Hexagonal BaCaOS from first principles

This crystal was built from BaZnOS (P63mc) by replacing Zn by Ca.

Method
The geometry is from r2SCAN (our DFT code, 500 eV cutoff) under symmetry constraints. Values from the hybrid HSE06 (our DFT code), PBEsol (VASP) and the machine-learned potential SevenNet-l3i5 follow a separate relaxation.

Computing times, on virtual CPUs of a shared AMD EPYC server
Method | k-points | One run
r2SCAN (our DFT code) | 7×7×2 | 36 s on 1 CPU
PBEsol (VASP) | 7×7×2 | not given
r2SCAN+D4 (our DFT code) | 7×7×2 | 20 s on 1 CPU
DD-RSH-CAM (our DFT code) | 4×4×1 | 44 s on 1 CPU
HSE06 (our DFT code) | 5×5×2 | 61 s on 1 CPU
SevenNet-l3i5 | n/a | under 1 s on 1 CPU
One run is the wall time to compute the 8-atom cell from scratch, at fixed geometry with those k-points, plus any analysis of its bands, orbitals and charges, which differs between methods. One run of DD-RSH-CAM (our DFT code) leaves out the run for its permittivity. Semilocal runs correct the energies, forces and stresses of HSE06 (our DFT code) for a coarse k-mesh, and a single run's time leaves them out.

The formation energy's elemental references include the S8 molecule. The HSE06 k-mesh is coarse, which can put its gap about 0.05 eV off.

Structure
The crystal is hexagonal (P63mc). Its primitive cell in extended XYZ format, in Å:
8
Lattice="4.2965 0 0 -2.1483 3.7209 0 0 0 12.993" pbc="T T T"
O 0 0 0.843
O 0 0 7.34
S 0 2.481 4.101
S 2.148 1.24 10.597
Ca 0 0 2.98
Ca 0 0 9.477
Ba 0 2.481 12.929
Ba 2.148 1.24 6.433

Ba has 3 O at 2.64 Å; Ca has 1 O at 2.14 and 3 S at 2.72 Å.

Properties
Property | r2SCAN | HSE06 | PBEsol | SevenNet-l3i5
Band gap (eV) | 3.78 | 4.48 | 3.25 | n/a
Formation energy (eV/atom) | −2.607 | −2.448 | −2.405 | −2.328
Volume per atom (Å³) | 25.96 | 25.90 | 25.12 | 26.53
Mean static permittivity | 9.5 | n/a | 10.0 | n/a
Bulk modulus (GPa) | n/a | 50 | 53 | 46
Harmonic-mean electron mass (m_e) | 0.379 | 0.364 | 0.356 | n/a
Long-wavelength refractive index | 1.92 | n/a | 2.01 | n/a
Shear modulus (GPa) | n/a | 20 | 19 | 17

In r2SCAN the gap is indirect; the valence edge is mainly O p and S p; the conduction edge is mainly Ba s and Ca s. AK13 in the program VASP disagrees on the harmonic-mean electron mass, giving 1.971 m_e. The hybrid DD-RSH-CAM in our DFT code disagrees on the band gap, giving 5.66 eV.

Stability
At 0 K, r2SCAN finds no imaginary vibration at the zone centre.